Relaxed structures: In6AlP5As2

Biaxial strain was applied to In6AlP5As2 in the (0001) plane. Positive strain is tensile. Indices refer to the conventional cell of the ordered crystal (R3m). The atoms and the rest of the lattice relaxed, so that the only stress is the imposed one.

In6AlP5As2 (R3m), relaxed in PBEsol (Quantum ESPRESSO):
{"group": "R3m", "cell": {"a": 4.152, "c": 71.341}, "sites": [["Al", "3a", 0, 0, 0.2841], ["As", "3a", 0, 0, 0.3185], ["As", "3a", 0, 0, 0.7496], ["In", "3a", 0, 0, 0.144], ["In", "3a", 0, 0, 0.4299], ["In", "3a", 0, 0, 0.5725], ["In", "3a", 0, 0, 0.7128], ["In", "3a", 0, 0, 0.8582], ["In", "3a", 0, 0, 0.9987], ["P", "3a", 0, 0, 0.0343], ["P", "3a", 0, 0, 0.1797], ["P", "3a", 0, 0, 0.4655], ["P", "3a", 0, 0, 0.6084], ["P", "3a", 0, 0, 0.8939]]}

In6AlP5As2 (R3m), relaxed in rVV10 (VASP):
{"group": "R3m", "cell": {"a": 4.227, "c": 72.71}, "sites": [["Al", "3a", 0, 0, 0.7159], ["As", "3a", 0, 0, 0.2504], ["As", "3a", 0, 0, 0.6818], ["In", "3a", 0, 0, 0.0014], ["In", "3a", 0, 0, 0.1417], ["In", "3a", 0, 0, 0.2873], ["In", "3a", 0, 0, 0.4275], ["In", "3a", 0, 0, 0.57], ["In", "3a", 0, 0, 0.8559], ["P", "3a", 0, 0, 0.1061], ["P", "3a", 0, 0, 0.3916], ["P", "3a", 0, 0, 0.5344], ["P", "3a", 0, 0, 0.8203], ["P", "3a", 0, 0, 0.9658]]}

In6AlP5As2 (R3m), -1.5% biaxial strain in the (0001) plane, relaxed in PBEsol (Quantum ESPRESSO):
{"group": "R3m", "cell": {"a": 4.09, "c": 72.003}, "sites": [["Al", "3a", 0, 0, 0.7158], ["As", "3a", 0, 0, 0.2506], ["As", "3a", 0, 0, 0.6818], ["In", "3a", 0, 0, 0.0011], ["In", "3a", 0, 0, 0.1415], ["In", "3a", 0, 0, 0.287], ["In", "3a", 0, 0, 0.4273], ["In", "3a", 0, 0, 0.5699], ["In", "3a", 0, 0, 0.8558], ["P", "3a", 0, 0, 0.1063], ["P", "3a", 0, 0, 0.3918], ["P", "3a", 0, 0, 0.5347], ["P", "3a", 0, 0, 0.8205], ["P", "3a", 0, 0, 0.966]]}

In6AlP5As2 (R3m), +1.5% biaxial strain in the (0001) plane, relaxed in PBEsol (Quantum ESPRESSO):
{"group": "R3m", "cell": {"a": 4.214, "c": 70.72}, "sites": [["Al", "3a", 0, 0, 0.2841], ["As", "3a", 0, 0, 0.3187], ["As", "3a", 0, 0, 0.7498], ["In", "3a", 0, 0, 0.1438], ["In", "3a", 0, 0, 0.4297], ["In", "3a", 0, 0, 0.5723], ["In", "3a", 0, 0, 0.7126], ["In", "3a", 0, 0, 0.858], ["In", "3a", 0, 0, 0.9985], ["P", "3a", 0, 0, 0.0345], ["P", "3a", 0, 0, 0.1798], ["P", "3a", 0, 0, 0.4656], ["P", "3a", 0, 0, 0.6086], ["P", "3a", 0, 0, 0.894]]}

In6AlP5As2 (R3m), +3% biaxial strain in the (0001) plane, relaxed in PBEsol (Quantum ESPRESSO):
{"group": "R3m", "cell": {"a": 4.277, "c": 70.121}, "sites": [["Al", "3a", 0, 0, 0.716], ["As", "3a", 0, 0, 0.25], ["As", "3a", 0, 0, 0.681], ["In", "3a", 0, 0, 0.0017], ["In", "3a", 0, 0, 0.1422], ["In", "3a", 0, 0, 0.2875], ["In", "3a", 0, 0, 0.4279], ["In", "3a", 0, 0, 0.5706], ["In", "3a", 0, 0, 0.8564], ["P", "3a", 0, 0, 0.1058], ["P", "3a", 0, 0, 0.3913], ["P", "3a", 0, 0, 0.5342], ["P", "3a", 0, 0, 0.82], ["P", "3a", 0, 0, 0.9653]]}

In6AlP5As2 (R3m), +3% biaxial strain in the (0001) plane, relaxed in rVV10 (VASP):
{"group": "R3m", "cell": {"a": 4.354, "c": 71.543}, "sites": [["Al", "3a", 0, 0, 0.284], ["As", "3a", 0, 0, 0.3187], ["As", "3a", 0, 0, 0.75], ["In", "3a", 0, 0, 0.1437], ["In", "3a", 0, 0, 0.4296], ["In", "3a", 0, 0, 0.5721], ["In", "3a", 0, 0, 0.7124], ["In", "3a", 0, 0, 0.8579], ["In", "3a", 0, 0, 0.9983], ["P", "3a", 0, 0, 0.0345], ["P", "3a", 0, 0, 0.18], ["P", "3a", 0, 0, 0.4658], ["P", "3a", 0, 0, 0.6086], ["P", "3a", 0, 0, 0.8941]]}

In6AlP5As2 (R3m), +3% biaxial strain in the (0001) plane, other dimensions held, relaxed in PBEsol (Quantum ESPRESSO):
{"group": "R3m", "cell": {"a": 4.277, "c": 71.34}, "sites": [["Al", "3a", 0, 0, 0.7158], ["As", "3a", 0, 0, 0.2501], ["As", "3a", 0, 0, 0.6812], ["In", "3a", 0, 0, 0.0015], ["In", "3a", 0, 0, 0.142], ["In", "3a", 0, 0, 0.2874], ["In", "3a", 0, 0, 0.4278], ["In", "3a", 0, 0, 0.5704], ["In", "3a", 0, 0, 0.8562], ["P", "3a", 0, 0, 0.106], ["P", "3a", 0, 0, 0.3915], ["P", "3a", 0, 0, 0.5344], ["P", "3a", 0, 0, 0.8202], ["P", "3a", 0, 0, 0.9655]]}
